Relaxed structures: Ta2O5

The crystal structure of Ta2O5 was changed from Pbam to I4/mmm, P2/m or Pmmn. The composition was held, and the atoms and the lattice relaxed within each structure's symmetry.

Ta2O5 (Pmmn), relaxed in LDA (VASP):
{"group": "Pmmn", "origin": 2, "cell": {"a": 3.821, "b": 12.951, "c": 3.848}, "sites": [["O", "2a", 0.25, 0.25, 0.999], ["O", "4e", 0.25, 0.0997, 0.4984], ["O", "4e", 0.25, 0.5645, 0.0004], ["Ta", "4e", 0.25, 0.1037, 0.9964]]}
